Relaxed structures: Ca4Mg

Films of Ca4Mg with (001) faces were cut to different thicknesses. Each has the bulk's composition, and bare surfaces. The in-plane lattice was held at the bulk's, and all atoms relaxed.

Ca4Mg (P-421c), relaxed in PBEsol:
{"group": "P-42_1c", "cell": {"a": 7.035, "c": 7.682}, "sites": [["Ca", "8e", 0.1298, 0.2672, 0.343], ["Mg", "2a", 0, 0, 0]]}

The (001) surface of Ca4Mg (P-421c), 7.7 Å film, relaxed in r2SCAN:
10
Lattice="7.1485 0 0 0 7.1485 0 0 0 19.2518" pbc="T T F"
Ca 0.828 1.842 6.648
Ca 6.321 5.307 6.648
Mg 3.574 3.574 7.544
Ca 5.22 0.97 9.013
Ca 1.928 6.179 9.013
Ca 1.646 2.605 10.239
Ca 5.503 4.544 10.239
Mg 0 0 11.708
Ca 4.402 1.732 12.604
Ca 2.746 5.416 12.604

The (001) surface of Ca4Mg (P-421c), 7.7 Å film, relaxed in PBEsol:
10
Lattice="7.0347 0 0 0 7.0347 0 0 0 19.2518" pbc="T T F"
Ca 0.791 1.799 6.684
Ca 6.244 5.236 6.684
Mg 3.517 3.517 7.528
Ca 5.142 0.945 9.049
Ca 1.892 6.089 9.049
Ca 1.625 2.572 10.203
Ca 5.41 4.463 10.203
Mg 0 0 11.723
Ca 4.308 1.719 12.568
Ca 2.727 5.316 12.568

The (001) surface of Ca4Mg (P-421c), 11.5 Å film, relaxed in r2SCAN:
15
Lattice="7.1485 0 0 0 7.1485 0 0 0 23.0924" pbc="T T F"
Ca 0.85 1.848 6.607
Ca 6.299 5.301 6.607
Mg 3.574 3.574 7.53
Ca 5.216 0.974 8.935
Ca 1.932 6.174 8.935
Ca 1.686 2.635 10.284
Ca 5.463 4.513 10.284
Mg 0 0 11.546
Ca 4.513 1.686 12.808
Ca 2.635 5.463 12.808
Ca 0.974 1.932 14.158
Ca 6.174 5.216 14.158
Mg 3.574 3.574 15.562
Ca 5.301 0.85 16.485
Ca 1.848 6.299 16.485

The (001) surface of Ca4Mg (P-421c), 11.5 Å film, relaxed in PBEsol:
15
Lattice="7.0347 0 0 0 7.0347 0 0 0 23.0924" pbc="T T F"
Ca 0.819 1.806 6.691
Ca 6.215 5.229 6.691
Mg 3.517 3.517 7.551
Ca 5.126 0.955 8.991
Ca 1.909 6.079 8.991
Ca 1.664 2.598 10.289
Ca 5.371 4.437 10.289
Mg 0 0 11.546
Ca 4.437 1.664 12.804
Ca 2.598 5.371 12.804
Ca 0.955 1.909 14.102
Ca 6.079 5.126 14.102
Mg 3.517 3.517 15.541
Ca 5.229 0.819 16.401
Ca 1.806 6.215 16.401

The (001) surface of Ca4Mg (P-421c), 15.4 Å film, relaxed in r2SCAN:
20
Lattice="7.1485 0 0 0 7.1485 0 0 0 26.9329" pbc="T T F"
Ca 0.853 1.848 6.591
Ca 6.296 5.3 6.591
Mg 3.574 3.574 7.517
Ca 5.216 0.976 8.909
Ca 1.933 6.172 8.909
Ca 1.674 2.635 10.263
Ca 5.475 4.513 10.263
Mg 0 0 11.522
Ca 4.506 1.674 12.751
Ca 2.643 5.475 12.751
Ca 0.931 1.9 14.182
Ca 6.217 5.248 14.182
Mg 3.574 3.574 15.411
Ca 5.248 0.939 16.67
Ca 1.9 6.21 16.67
Ca 1.641 2.598 18.024
Ca 5.507 4.551 18.024
Mg 0 0 19.416
Ca 4.427 1.726 20.342
Ca 2.721 5.423 20.342

The (001) surface of Ca4Mg (P-421c), 15.4 Å film, relaxed in PBEsol:
20
Lattice="7.0347 0 0 0 7.0347 0 0 0 26.9329" pbc="T T F"
Ca 0.824 1.807 6.679
Ca 6.211 5.227 6.679
Mg 3.517 3.517 7.555
Ca 5.132 0.959 8.975
Ca 1.902 6.076 8.975
Ca 1.654 2.594 10.283
Ca 5.38 4.44 10.283
Mg 0 0 11.546
Ca 4.429 1.658 12.759
Ca 2.606 5.376 12.759
Ca 0.911 1.859 14.174
Ca 6.123 5.176 14.174
Mg 3.517 3.517 15.387
Ca 5.172 0.923 16.65
Ca 1.863 6.112 16.65
Ca 1.615 2.559 17.958
Ca 5.42 4.476 17.958
Mg 0 0 19.378
Ca 4.341 1.71 20.254
Ca 2.693 5.325 20.254
